Relaxed structures: AlB2P3

One point defect at a time was put into AlB2P3: Al vacancy (site 1 of 2); Al vacancy (site 2 of 2); Al-on-P antisite (site 4 of 6). The perfect cell has 36 atoms. Its lattice was held, and the atoms relaxed.

AlB2P3 (P3m1), relaxed in r2SCAN (VASP):
{"group": "P3m1", "cell": {"a": 3.386, "c": 17.369}, "sites": [["Al", "1a", 0, 0, 0.157], ["Al", "1a", 0, 0, 0.5053], ["B", "1a", 0, 0, 0.8315], ["B", "1b", "1/3", "2/3", 0.3325], ["B", "1b", "1/3", "2/3", 0.6804], ["B", "1b", "1/3", "2/3", 0.9835], ["P", "1a", 0, 0, 0.0203], ["P", "1a", 0, 0, 0.3686], ["P", "1a", 0, 0, 0.7169], ["P", "1b", "1/3", "2/3", 0.2185], ["P", "1b", "1/3", "2/3", 0.5667], ["P", "1b", "1/3", "2/3", 0.8687]]}

A neutral Al vacancy (site 1 of 2) in AlB2P3 (P3m1), 36-atom cell, relaxed in r2SCAN (VASP):
{"group": "P31m", "cell": {"a": 5.865, "c": 17.369}, "sites": [["Al", "1a", 0, 0, 0.8435], ["Al", "2b", "1/3", "2/3", 0.4914], ["Al", "2b", "1/3", "2/3", 0.8437], ["B", "1a", 0, 0, 0.1682], ["B", "2b", "1/3", "2/3", 0.171], ["B", "3c", 0, 0.6658, 0.0176], ["B", "3c", 0, 0.6722, 0.323], ["B", "3c", 0, 0.6734, 0.6636], ["P", "1a", 0, 0, 0.2812], ["P", "1a", 0, 0, 0.6234], ["P", "1a", 0, 0, 0.9808], ["P", "2b", "1/3", "2/3", 0.2866], ["P", "2b", "1/3", "2/3", 0.6289], ["P", "2b", "1/3", "2/3", 0.9806], ["P", "3c", 0, 0.666, 0.1327], ["P", "3c", 0, 0.6666, 0.7789], ["P", "3c", 0, 0.7249, 0.4353]]}

A neutral Al vacancy (site 1 of 2) in AlB2P3 (P3m1), 36-atom cell, relaxed in PBEsol (VASP):
{"group": "P31m", "cell": {"a": 5.826, "c": 17.378}, "sites": [["Al", "1a", 0, 0, 0.8447], ["Al", "2b", "1/3", "2/3", 0.4907], ["Al", "2b", "1/3", "2/3", 0.8444], ["B", "1a", 0, 0, 0.1682], ["B", "2b", "1/3", "2/3", 0.1715], ["B", "3c", 0, 0.6657, 0.0185], ["B", "3c", 0, 0.6724, 0.3228], ["B", "3c", 0, 0.6732, 0.6624], ["P", "1a", 0, 0, 0.2811], ["P", "1a", 0, 0, 0.6218], ["P", "1a", 0, 0, 0.9822], ["P", "2b", "1/3", "2/3", 0.2872], ["P", "2b", "1/3", "2/3", 0.6285], ["P", "2b", "1/3", "2/3", 0.9818], ["P", "3c", 0, 0.6658, 0.1335], ["P", "3c", 0, 0.6671, 0.7772], ["P", "3c", 0, 0.7313, 0.4351]]}

A neutral Al vacancy (site 2 of 2) in AlB2P3 (P3m1), 36-atom cell, relaxed in r2SCAN (VASP):
{"group": "P31m", "cell": {"a": 5.865, "c": 17.369}, "sites": [["Al", "1a", 0, 0, 0.494], ["Al", "2b", "1/3", "2/3", 0.4988], ["Al", "2b", "1/3", "2/3", 0.8418], ["B", "1a", 0, 0, 0.167], ["B", "2b", "1/3", "2/3", 0.1667], ["B", "3c", 0, 0.6656, 0.3188], ["B", "3c", 0, 0.6722, 0.0137], ["B", "3c", 0, 0.6726, 0.6718], ["P", "1a", 0, 0, 0.282], ["P", "1a", 0, 0, 0.6294], ["P", "1a", 0, 0, 0.9734], ["P", "2b", "1/3", "2/3", 0.2815], ["P", "2b", "1/3", "2/3", 0.6366], ["P", "2b", "1/3", "2/3", 0.9784], ["P", "3c", 0, 0.6631, 0.4328], ["P", "3c", 0, 0.6672, 0.1292], ["P", "3c", 0, 0.7253, 0.7845]]}

A neutral Al vacancy (site 2 of 2) in AlB2P3 (P3m1), 36-atom cell, relaxed in PBEsol (VASP):
{"group": "P31m", "cell": {"a": 5.826, "c": 17.378}, "sites": [["Al", "1a", 0, 0, 0.4944], ["Al", "2b", "1/3", "2/3", 0.5004], ["Al", "2b", "1/3", "2/3", 0.8425], ["B", "1a", 0, 0, 0.1665], ["B", "2b", "1/3", "2/3", 0.166], ["B", "3c", 0, 0.6654, 0.3176], ["B", "3c", 0, 0.6726, 0.0136], ["B", "3c", 0, 0.6732, 0.6727], ["P", "1a", 0, 0, 0.2813], ["P", "1a", 0, 0, 0.63], ["P", "1a", 0, 0, 0.9718], ["P", "2b", "1/3", "2/3", 0.2806], ["P", "2b", "1/3", "2/3", 0.6386], ["P", "2b", "1/3", "2/3", 0.9792], ["P", "3c", 0, 0.6618, 0.4312], ["P", "3c", 0, 0.6675, 0.1288], ["P", "3c", 0, 0.7321, 0.7851]]}

A neutral Al-on-P antisite (site 4 of 6) in AlB2P3 (P3m1), 36-atom cell, relaxed in r2SCAN (VASP) (doubtful: the result may have an error that comes from the set-up or the analysis):
36
Lattice="0 5.8652 0 -5.0794 -2.9326 0 0 0 17.3694" pbc="T T T"
B -3.394 -1.95 0.269
B -1.705 0.981 0.257
B -0.006 3.914 0.258
P -3.392 -1.952 2.246
P -1.702 0.98 2.234
P -0.005 3.913 2.233
B -3.399 0.011 2.885
B -0.022 0.001 2.859
B -1.676 2.929 2.856
P -5.072 -2.913 4.827
P -1.688 2.946 4.828
P -3.393 -0.013 4.875
B -3.381 3.894 5.396
B -1.694 0.984 5.478
B -0.011 3.956 5.503
Al -3.134 3.232 7.337
P -1.969 1.012 7.45
P -5.072 1.37 7.476
Al -3.626 -0.308 8.621
Al -0.094 0.512 8.796
Al -1.173 2.866 8.883
P -3.403 0.004 10.989
P -0.044 -0.01 11.056
P -1.722 2.927 11.104
B -3.421 -1.943 11.639
B -1.724 0.967 11.676
B -0.015 3.901 11.66
P -3.406 -1.944 13.602
P -1.717 0.976 13.635
P -0.006 3.917 13.62
Al -3.407 -0.004 14.678
Al -0.008 0.009 14.668
Al -1.712 2.944 14.659
P -3.396 0.001 17.011
P -0.006 0.005 17.009
P -1.704 2.939 17.004

A neutral Al-on-P antisite (site 4 of 6) in AlB2P3 (P3m1), 36-atom cell, relaxed in PBEsol (VASP) (doubtful: the result may have an error that comes from the set-up or the analysis):
36
Lattice="0 5.8257 0 -5.0452 -2.9128 0 0 0 17.3777" pbc="T T T"
B -3.369 -1.934 0.285
B -1.692 0.977 0.269
B -0.005 3.89 0.27
P -1.689 0.976 2.243
P -0.002 3.891 2.242
P -3.367 -1.936 2.26
B -3.373 0.016 2.885
B -0.018 0.004 2.858
B -1.663 2.912 2.855
P -5.034 -2.887 4.824
P -1.669 2.931 4.825
P -3.366 -0.002 4.872
B -3.354 3.881 5.374
B -1.676 0.983 5.465
B -0.005 3.931 5.489
Al -3.099 3.214 7.314
P -1.945 1.001 7.429
P -5.039 1.364 7.453
Al -3.582 -0.315 8.613
Al -0.085 0.492 8.801
Al -1.162 2.852 8.896
P -3.392 -0.001 10.989
P -0.058 -0.021 11.066
P -1.727 2.899 11.12
B -3.414 -1.935 11.633
B -1.726 0.952 11.676
B -0.026 3.865 11.658
P -3.389 -1.931 13.587
P -1.712 0.965 13.627
P -0.009 3.889 13.611
Al -3.391 -0.009 14.714
Al -0.01 0.009 14.702
Al -1.705 2.923 14.689
P -3.372 0.002 17.046
P -0.004 0.008 17.043
P -1.692 2.922 17.037
